Relaxed structures: HfAuIn

In HfAuIn, one In atom in 12 was replaced by Mg, Al or Ge. All runs used one cell of 36 atoms, in which the atoms and the lattice relaxed.

Mg substituting for In in HfAuIn (P-6m2), 1 in 12, relaxed in r2SCAN (doubtful: the cells may differ in a second way, such as a distortion that only some of them made, so their differences needn't come from the stated change):
{"group": "P-6m2", "cell": {"a": 9.301, "c": 9.619}, "sites": [["Au", "1c", "1/3", "2/3", 0], ["Au", "2h", "1/3", "2/3", 0.3055], ["Au", "3j", 0.3184, 0.1592, 0], ["Au", "6n", 0.3312, 0.1656, 0.3], ["Hf", "1f", "2/3", "1/3", 0.5], ["Hf", "2i", "2/3", "1/3", 0.1704], ["Hf", "3k", 0.1674, 0.3348, 0.5], ["Hf", "6n", 0.1677, 0.3355, 0.1693], ["In", "2g", 0, 0, 0.346], ["In", "3j", 0.5028, 0.0055, 0], ["In", "6n", 0.5006, 0.0013, 0.3432], ["Mg", "1a", 0, 0, 0]]}

Mg substituting for In in HfAuIn (P-6m2), 1 in 12, relaxed in PBEsol:
{"group": "P-6m2", "cell": {"a": 9.304, "c": 9.339}, "sites": [["Au", "1c", "1/3", "2/3", 0], ["Au", "2h", "1/3", "2/3", 0.3316], ["Au", "3j", 0.3199, 0.1599, 0], ["Au", "6n", 0.3322, 0.1661, 0.3225], ["Hf", "1f", "2/3", "1/3", 0.5], ["Hf", "2i", "2/3", "1/3", 0.1682], ["Hf", "3k", 0.1669, 0.3338, 0.5], ["Hf", "6n", 0.1678, 0.3356, 0.1658], ["In", "2g", 0, 0, 0.339], ["In", "3j", 0.5027, 0.0053, 0], ["In", "6n", 0.5003, 0.0006, 0.3361], ["Mg", "1a", 0, 0, 0]]}

Al substituting for In in HfAuIn (P-6m2), 1 in 12, relaxed in r2SCAN:
{"group": "P-6m2", "cell": {"a": 9.327, "c": 9.452}, "sites": [["Al", "1a", 0, 0, 0], ["Au", "1c", "1/3", "2/3", 0], ["Au", "2h", "1/3", "2/3", 0.3355], ["Au", "3j", 0.3162, 0.1581, 0], ["Au", "6n", 0.3338, 0.1669, 0.3377], ["Hf", "1f", "2/3", "1/3", 0.5], ["Hf", "2i", "2/3", "1/3", 0.1669], ["Hf", "3k", 0.1663, 0.3326, 0.5], ["Hf", "6n", 0.1647, 0.3295, 0.1648], ["In", "2g", 0, 0, 0.3277], ["In", "3j", 0.5022, 0.0044, 0], ["In", "6n", 0.0007, 0.5003, 0.3306]]}

Al substituting for In in HfAuIn (P-6m2), 1 in 12, relaxed in PBEsol:
{"group": "P-6m2", "cell": {"a": 9.28, "c": 9.339}, "sites": [["Al", "1a", 0, 0, 0], ["Au", "1c", "1/3", "2/3", 0], ["Au", "2h", "1/3", "2/3", 0.334], ["Au", "3j", 0.317, 0.1585, 0], ["Au", "6n", 0.3337, 0.1668, 0.3362], ["Hf", "1f", "2/3", "1/3", 0.5], ["Hf", "2i", "2/3", "1/3", 0.167], ["Hf", "3k", 0.1664, 0.3328, 0.5], ["Hf", "6n", 0.165, 0.33, 0.1651], ["In", "2g", 0, 0, 0.3285], ["In", "3j", 0.5022, 0.0043, 0], ["In", "6n", 0.0005, 0.5003, 0.3315]]}

Ge substituting for In in HfAuIn (P-6m2), 1 in 12, relaxed in r2SCAN:
{"group": "P-6m2", "cell": {"a": 9.329, "c": 9.438}, "sites": [["Au", "1c", "1/3", "2/3", 0], ["Au", "2h", "1/3", "2/3", 0.3278], ["Au", "3j", 0.3258, 0.1629, 0], ["Au", "6n", 0.3337, 0.1668, 0.3308], ["Ge", "1a", 0, 0, 0], ["Hf", "1f", "2/3", "1/3", 0.5], ["Hf", "2i", "2/3", "1/3", 0.1675], ["Hf", "3k", 0.1667, 0.3333, 0.5], ["Hf", "6n", 0.1628, 0.3257, 0.166], ["In", "2g", 0, 0, 0.3372], ["In", "3j", 0.5001, 0.0002, 0], ["In", "6n", 0.001, 0.5005, 0.3335]]}

Ge substituting for In in HfAuIn (P-6m2), 1 in 12, relaxed in PBEsol:
{"group": "P-6m2", "cell": {"a": 9.28, "c": 9.332}, "sites": [["Au", "1c", "1/3", "2/3", 0], ["Au", "2h", "1/3", "2/3", 0.329], ["Au", "3j", 0.3256, 0.1628, 0], ["Au", "6n", 0.3337, 0.1669, 0.3323], ["Ge", "1a", 0, 0, 0], ["Hf", "1f", "2/3", "1/3", 0.5], ["Hf", "2i", "2/3", "1/3", 0.1672], ["Hf", "3k", 0.1665, 0.3331, 0.5], ["Hf", "6n", 0.163, 0.3259, 0.166], ["In", "2g", 0, 0, 0.3359], ["In", "3j", 0.5002, 0.0004, 0], ["In", "6n", 0.001, 0.5005, 0.333]]}
